Relaxed structures: TiSiC2

In TiSiC2, one C atom in 24 (site 6 of 6) was replaced by N, P or As. All runs used one cell of 48 atoms, in which the atoms and the lattice relaxed.

N substituting for C (site 6 of 6) in TiSiC2 (P3m1), 1 in 24, spin-polarized, relaxed in PBEsol:
{"group": "P3m1", "cell": {"a": 6.345, "c": 15.847}, "sites": [["C", "1a", 0, 0, 0.7005], ["C", "1b", "1/3", "2/3", 0.3642], ["C", "1b", "1/3", "2/3", 0.8754], ["C", "1c", "2/3", "1/3", 0.209], ["C", "1c", "2/3", "1/3", 0.5444], ["C", "3d", 0.1664, 0.3328, 0.2081], ["C", "3d", 0.1668, 0.3337, 0.5445], ["C", "3d", 0.3315, 0.1657, 0.8792], ["C", "3d", 0.3332, 0.1666, 0.3647], ["C", "3d", 0.5002, 0.0004, 0.7008], ["C", "3d", 0.5004, 0.0008, 0.0512], ["N", "1a", 0, 0, 0.0573], ["Si", "1a", 0, 0, 0.1723], ["Si", "1c", "2/3", "1/3", 0.3301], ["Si", "1c", "2/3", "1/3", 0.665], ["Si", "3d", 0.1666, 0.3332, 0.3298], ["Si", "3d", 0.1669, 0.3337, 0.665], ["Si", "3d", 0.5006, 0.0011, 0.1708], ["Ti", "1a", 0, 0, 0.8312], ["Ti", "1b", "1/3", "2/3", 0.0014], ["Ti", "1b", "1/3", "2/3", 0.4952], ["Ti", "3d", 0.3285, 0.1642, 0.0047], ["Ti", "3d", 0.3333, 0.1667, 0.4955], ["Ti", "3d", 0.5009, 0.0017, 0.8319]]}

P substituting for C (site 6 of 6) in TiSiC2 (P3m1), 1 in 24, spin-polarized, relaxed in PBEsol:
{"group": "P3m1", "cell": {"a": 6.378, "c": 16.083}, "sites": [["C", "1a", 0, 0, 0.6987], ["C", "1b", "1/3", "2/3", 0.3699], ["C", "1b", "1/3", "2/3", 0.8767], ["C", "1c", "2/3", "1/3", 0.2112], ["C", "1c", "2/3", "1/3", 0.5441], ["C", "3d", 0.0006, 0.5003, 0.6976], ["C", "3d", 0.0009, 0.5005, 0.0546], ["C", "3d", 0.1659, 0.3318, 0.544], ["C", "3d", 0.1695, 0.339, 0.2148], ["C", "3d", 0.3338, 0.1669, 0.3668], ["C", "3d", 0.3365, 0.1682, 0.8706], ["P", "1a", 0, 0, 0.0571], ["Si", "1a", 0, 0, 0.193], ["Si", "1c", "2/3", "1/3", 0.3312], ["Si", "1c", "2/3", "1/3", 0.6629], ["Si", "3d", 0.1662, 0.3323, 0.6629], ["Si", "3d", 0.1682, 0.3364, 0.3344], ["Si", "3d", 0.5007, 0.0014, 0.173], ["Ti", "1a", 0, 0, 0.829], ["Ti", "1b", "1/3", "2/3", 0.0036], ["Ti", "1b", "1/3", "2/3", 0.4978], ["Ti", "3d", 0.0036, 0.5018, 0.8266], ["Ti", "3d", 0.3337, 0.1668, 0.496], ["Ti", "3d", 0.3686, 0.1843, 0.9953]]}

As substituting for C (site 6 of 6) in TiSiC2 (P3m1), 1 in 24, spin-polarized, relaxed in PBEsol:
{"group": "P3m1", "cell": {"a": 6.385, "c": 16.118}, "sites": [["As", "1a", 0, 0, 0.0578], ["C", "1a", 0, 0, 0.6984], ["C", "1b", "1/3", "2/3", 0.3709], ["C", "1b", "1/3", "2/3", 0.8766], ["C", "1c", "2/3", "1/3", 0.2115], ["C", "1c", "2/3", "1/3", 0.544], ["C", "3d", 0.0008, 0.5004, 0.6971], ["C", "3d", 0.001, 0.5005, 0.0548], ["C", "3d", 0.1657, 0.3315, 0.5439], ["C", "3d", 0.17, 0.3399, 0.2158], ["C", "3d", 0.3339, 0.1669, 0.3671], ["C", "3d", 0.3369, 0.1685, 0.8693], ["Si", "1a", 0, 0, 0.1974], ["Si", "1c", "2/3", "1/3", 0.3313], ["Si", "1c", "2/3", "1/3", 0.6626], ["Si", "3d", 0.1661, 0.3321, 0.6625], ["Si", "3d", 0.1686, 0.3372, 0.3352], ["Si", "3d", 0.5008, 0.0015, 0.1731], ["Ti", "1a", 0, 0, 0.8286], ["Ti", "1b", "1/3", "2/3", 0.0038], ["Ti", "1b", "1/3", "2/3", 0.4984], ["Ti", "3d", 0.004, 0.502, 0.8258], ["Ti", "3d", 0.3337, 0.1669, 0.4961], ["Ti", "3d", 0.3747, 0.1874, 0.9937]]}
